Relaxed structures: MgO

One point defect at a time was put into MgO: O vacancy; Mg vacancy. The perfect cell has 32 atoms. Its lattice was held, and the atoms relaxed.

A neutral O vacancy in MgO (Fm-3m), 32-atom cell, relaxed in PBEsol (VASP):
{"group": "Im-3m", "cell": {"a": 8.42}, "sites": [["Mg", "8c", 0.25, 0.25, 0.25], ["Mg", "12d", 0, 0.25, 0.5], ["Mg", "12e", 0, 0, 0.2515], ["O", "6b", 0, 0, 0.5], ["O", "24h", 0, 0.2507, 0.2507]]}

A neutral Mg vacancy in MgO (Fm-3m), 32-atom cell, spin-polarized, relaxed in PBEsol (VASP):
{"group": "Im-3m", "cell": {"a": 8.42}, "sites": [["Mg", "6b", 0, 0, 0.5], ["Mg", "24h", 0, 0.2452, 0.2452], ["O", "8c", 0.25, 0.25, 0.25], ["O", "12d", 0, 0.25, 0.5], ["O", "12e", 0, 0, 0.2618]]}
